Relaxed structures: Cd2HgSeTe2

The amount of As in Cd2HgSeTe2 was varied, by putting it in place of one Te atom (next to 3 Cd and 1 Hg) in cells of 24 and 12 atoms. In each cell the atoms and the lattice relaxed.

Cd2HgSeTe2 (P3m1), relaxed in PBE+D3(BJ) (Quantum ESPRESSO):
{"group": "P3m1", "cell": {"a": 4.52, "c": 11.044}, "sites": [["Cd", "1a", 0, 0, 0.6529], ["Cd", "1c", "2/3", "1/3", 0.3487], ["Hg", "1b", "1/3", "2/3", 0.9987], ["Se", "1a", 0, 0, 0.4133], ["Te", "1b", "1/3", "2/3", 0.7439], ["Te", "1c", "2/3", "1/3", 0.0926]]}

Cd2HgSeTe2 (P3m1), relaxed in PBE+D3 (CP2K):
{"group": "P3m1", "cell": {"a": 4.552, "c": 11.125}, "sites": [["Cd", "1a", 0, 0, 0.6528], ["Cd", "1c", "2/3", "1/3", 0.3485], ["Hg", "1b", "1/3", "2/3", 0.9987], ["Se", "1a", 0, 0, 0.4136], ["Te", "1b", "1/3", "2/3", 0.744], ["Te", "1c", "2/3", "1/3", 0.0924]]}

As substituting for Te (next to 3 Cd and 1 Hg) in Cd2HgSeTe2 (P3m1), 12.5% As, relaxed in r2SCAN (VASP):
{"group": "P3m1", "cell": {"a": 8.984, "c": 11.133}, "sites": [["As", "1a", 0, 0, 0.732], ["Cd", "1b", "1/3", "2/3", 0.6551], ["Cd", "1c", "2/3", "1/3", 0.3481], ["Cd", "3d", 0.1656, 0.3311, 0.348], ["Cd", "3d", 0.3171, 0.1586, 0.6591], ["Hg", "1a", 0, 0, 0.9578], ["Hg", "3d", 0.0069, 0.5034, 0.0011], ["Se", "1b", "1/3", "2/3", 0.4152], ["Se", "3d", 0.3341, 0.167, 0.4186], ["Te", "1c", "2/3", "1/3", 0.0926], ["Te", "3d", 0.1605, 0.321, 0.0917], ["Te", "3d", 0.5011, 0.0022, 0.7479]]}

As substituting for Te (next to 3 Cd and 1 Hg) in Cd2HgSeTe2 (P3m1), 12.5% As, relaxed in PBEsol (VASP):
{"group": "P3m1", "cell": {"a": 8.909, "c": 11.03}, "sites": [["As", "1a", 0, 0, 0.7339], ["Cd", "1b", "1/3", "2/3", 0.6551], ["Cd", "1c", "2/3", "1/3", 0.348], ["Cd", "3d", 0.1657, 0.3314, 0.3478], ["Cd", "3d", 0.317, 0.1585, 0.6587], ["Hg", "1a", 0, 0, 0.9615], ["Hg", "3d", 0.0062, 0.5031, 0.0006], ["Se", "1b", "1/3", "2/3", 0.415], ["Se", "3d", 0.3341, 0.167, 0.4182], ["Te", "1c", "2/3", "1/3", 0.0925], ["Te", "3d", 0.1608, 0.3216, 0.0917], ["Te", "3d", 0.5013, 0.0025, 0.7476]]}

As substituting for Te (next to 3 Cd and 1 Hg) in Cd2HgSeTe2 (P3m1), 12.5% As, relaxed in PBE+D3 (CP2K):
{"group": "P3m1", "cell": {"a": 8.984, "c": 11.153}, "sites": [["As", "1a", 0, 0, 0.7272], ["Cd", "1b", "1/3", "2/3", 0.6522], ["Cd", "1c", "2/3", "1/3", 0.3467], ["Cd", "3d", 0.165, 0.33, 0.3493], ["Cd", "3d", 0.3193, 0.1596, 0.659], ["Hg", "1a", 0, 0, 0.9536], ["Hg", "3d", 0.0095, 0.5048, 0.0024], ["Se", "1b", "1/3", "2/3", 0.4132], ["Se", "3d", 0.3351, 0.1676, 0.419], ["Te", "1c", "2/3", "1/3", 0.092], ["Te", "3d", 0.1588, 0.3177, 0.0932], ["Te", "3d", 0.5005, 0.001, 0.7488]]}

As substituting for Te (next to 3 Cd and 1 Hg) in Cd2HgSeTe2 (P3m1), 25% As, relaxed in r2SCAN (VASP):
12
Lattice="4.4486 0 0 -2.2243 3.8526 0 0 0 22.2938" pbc="T T T"
Hg 0 0 0.007
Te 0 2.568 1.126
Cd 0 2.568 4.007
Se 2.224 1.284 4.773
Cd 2.224 1.284 7.508
As 0 0 8.235
Hg 0 0 10.768
Te 0 2.568 12.085
Cd 0 2.568 14.906
Se 2.224 1.284 15.748
Cd 2.224 1.284 18.388
Te 0 0 19.491

As substituting for Te (next to 3 Cd and 1 Hg) in Cd2HgSeTe2 (P3m1), 25% As, relaxed in PBEsol (VASP):
12
Lattice="4.4133 0 0 -2.2067 3.822 0 0 0 22.0643" pbc="T T T"
Hg 0 0 0.009
Te 0 2.548 1.114
Cd 0 2.548 3.961
Se 2.207 1.274 4.724
Cd 2.207 1.274 7.431
As 0 0 8.151
Hg 0 0 10.679
Te 0 2.548 11.954
Cd 0 2.548 14.75
Se 2.207 1.274 15.578
Cd 2.207 1.274 18.198
Te 0 0 19.29

As substituting for Te (next to 3 Cd and 1 Hg) in Cd2HgSeTe2 (P3m1), 25% As, relaxed in PBE+D3(BJ) (Quantum ESPRESSO):
12
Lattice="4.4152 0 0 -2.2076 3.8237 0 0 0 22.1993" pbc="T T T"
Hg 0 0 0
Te 0 2.549 1.147
Cd 0 2.549 4.003
Se 2.208 1.275 4.76
Cd 2.208 1.275 7.479
As 0 0 8.184
Hg 0 0 10.718
Te 0 2.549 12.039
Cd 0 2.549 14.84
Se 2.208 1.275 15.673
Cd 2.208 1.275 18.292
Te 0 0 19.411

As substituting for Te (next to 3 Cd and 1 Hg) in Cd2HgSeTe2 (P3m1), 25% As, relaxed in PBE+D3 (CP2K):
12
Lattice="4.4477 0 0 -2.2238 3.8518 0 0 0 22.3417" pbc="T T T"
Hg 0 0 0.002
Te 0 2.568 1.154
Cd 0 2.568 4.038
Se 2.224 1.284 4.799
Cd 2.224 1.284 7.537
As 0 0 8.23
Hg 0 0 10.774
Te 0 2.568 12.111
Cd 0 2.568 14.935
Se 2.224 1.284 15.773
Cd 2.224 1.284 18.41
Te 0 0 19.533
